Relaxed structures: TiV3C2P2

In TiV3C2P2, a fraction x of the P atoms was replaced by As. Every composition used one cell of 16 atoms with 4 of these sites, and the atoms and the lattice relaxed.

TiV3C2P2 (P3m1), relaxed in r2SCAN:
{"group": "P3m1", "cell": {"a": 3.092, "c": 10.985}, "sites": [["C", "1c", "2/3", "1/3", 0.1049], ["C", "1c", "2/3", "1/3", 0.5948], ["P", "1a", 0, 0, 0.3501], ["P", "1b", "1/3", "2/3", 0.839], ["Ti", "1a", 0, 0, 0.0001], ["V", "1a", 0, 0, 0.6917], ["V", "1b", "1/3", "2/3", 0.203], ["V", "1b", "1/3", "2/3", 0.4993]]}

TiV3C2P2 (P3m1), relaxed in PBEsol:
{"group": "P3m1", "cell": {"a": 3.058, "c": 10.968}, "sites": [["C", "1c", "2/3", "1/3", 0.1052], ["C", "1c", "2/3", "1/3", 0.5949], ["P", "1a", 0, 0, 0.3502], ["P", "1b", "1/3", "2/3", 0.8392], ["Ti", "1a", 0, 0, 0.0002], ["V", "1a", 0, 0, 0.6915], ["V", "1b", "1/3", "2/3", 0.2024], ["V", "1b", "1/3", "2/3", 0.4994]]}

Ti2V6C4AsP3 (Cm), relaxed in PBEsol:
{"group": "Cm", "cell": {"a": 22.774, "b": 3.068, "c": 5.317, "beta": 103.5}, "sites": [["As", "2a", 0.3248, 0, 0.3237], ["C", "2a", 0.2004, 0, 0.867], ["C", "2a", 0.2021, 0.5, 0.3688], ["C", "2a", 0.4481, 0.5, 0.615], ["C", "2a", 0.4494, 0, 0.1158], ["P", "2a", 0.0802, 0, 0.4136], ["P", "2a", 0.0806, 0.5, 0.9138], ["P", "2a", 0.325, 0.5, 0.8266], ["Ti", "2a", 0.0005, 0.5, 0.5017], ["Ti", "2a", 0.0011, 0, 0.0001], ["V", "2a", 0.1529, 0.5, 0.6514], ["V", "2a", 0.1535, 0, 0.155], ["V", "2a", 0.247, 0.5, 0.073], ["V", "2a", 0.2484, 0, 0.5891], ["V", "2a", 0.4008, 0, 0.7407], ["V", "2a", 0.4021, 0.5, 0.2285]]}

TiV3C2AsP (Cm), relaxed in PBEsol:
{"group": "Cm", "cell": {"a": 22.964, "b": 3.078, "c": 5.337, "beta": 103.43}, "sites": [["As", "2a", 0.0805, 0.5, 0.9148], ["As", "2a", 0.3246, 0, 0.3234], ["C", "2a", 0.2009, 0, 0.8674], ["C", "2a", 0.2039, 0.5, 0.3708], ["C", "2a", 0.4471, 0.5, 0.6137], ["C", "2a", 0.4476, 0, 0.1144], ["P", "2a", 0.0806, 0, 0.4124], ["P", "2a", 0.325, 0.5, 0.8269], ["Ti", "2a", 0.498, 0.5, 0.0003], ["Ti", "2a", 0.4987, 0, 0.4964], ["V", "2a", 0.1547, 0.5, 0.6462], ["V", "2a", 0.1566, 0, 0.1651], ["V", "2a", 0.2477, 0.5, 0.072], ["V", "2a", 0.2497, 0, 0.5922], ["V", "2a", 0.4, 0, 0.7387], ["V", "2a", 0.4012, 0.5, 0.229]]}

Ti2V6C4As3P (Cm), relaxed in PBEsol:
{"group": "Cm", "cell": {"a": 23.207, "b": 3.088, "c": 5.35, "beta": 103.32}, "sites": [["As", "2a", 0.0802, 0.5, 0.9148], ["As", "2a", 0.3247, 0, 0.3245], ["As", "2a", 0.325, 0.5, 0.8253], ["C", "2a", 0.2003, 0, 0.867], ["C", "2a", 0.2017, 0.5, 0.3686], ["C", "2a", 0.4484, 0, 0.1154], ["C", "2a", 0.4493, 0.5, 0.6156], ["P", "2a", 0.0808, 0, 0.4127], ["Ti", "2a", 0, 0.5, 0.4964], ["Ti", "2a", 0.4987, 0.5, 0.0022], ["V", "2a", 0.1538, 0.5, 0.647], ["V", "2a", 0.1551, 0, 0.1622], ["V", "2a", 0.2456, 0.5, 0.0771], ["V", "2a", 0.2463, 0, 0.5815], ["V", "2a", 0.4034, 0.5, 0.2382], ["V", "2a", 0.4036, 0, 0.7352]]}

TiV3C2As2 (Cm), relaxed in r2SCAN:
{"group": "Cm", "cell": {"a": 5.424, "b": 3.133, "c": 11.399, "beta": 90.0}, "sites": [["As", "2a", 0, 0, 0.3503], ["As", "2a", 0.1667, 0.5, 0.8389], ["C", "2a", 0.3333, 0, 0.1049], ["C", "2a", 0.3333, 0, 0.5953], ["Ti", "2a", 0.4999, 0.5, 0.0063], ["V", "2a", 0.1667, 0.5, 0.5056], ["V", "2a", 0.1668, 0.5, 0.1954], ["V", "2a", 0.4999, 0.5, 0.6862]]}

TiV3C2As2 (Cm), relaxed in PBEsol:
{"group": "Cm", "cell": {"a": 5.365, "b": 3.099, "c": 11.397, "beta": 90.0}, "sites": [["As", "2a", 0, 0, 0.3502], ["As", "2a", 0.1666, 0.5, 0.8391], ["C", "2a", 0.3333, 0, 0.1051], ["C", "2a", 0.3333, 0, 0.5955], ["Ti", "2a", 0.4999, 0.5, 0.0064], ["V", "2a", 0.1667, 0.5, 0.5059], ["V", "2a", 0.1668, 0.5, 0.1947], ["V", "2a", 0.4999, 0.5, 0.686]]}
